Relaxed structures: Si3N4

In Si3N4, every Si atom was replaced by Ge or Sn. Each began in the structure of Si3N4, and the atoms and the lattice relaxed within its symmetry.

Sn3N4 (P31c), relaxed in PBEsol:
{"group": "P31c", "cell": {"a": 9.105, "c": 6.59}, "sites": [["N", "2a", 0, 0, 0.4897], ["N", "2b", "1/3", "2/3", 0.1264], ["N", "6c", 0.0152, 0.3299, 0.2367], ["N", "6c", 0.0419, 0.6613, 0.4664], ["Sn", "6c", 0.0808, 0.2528, 0.4957], ["Sn", "6c", 0.0855, 0.5807, 0.1945]]}
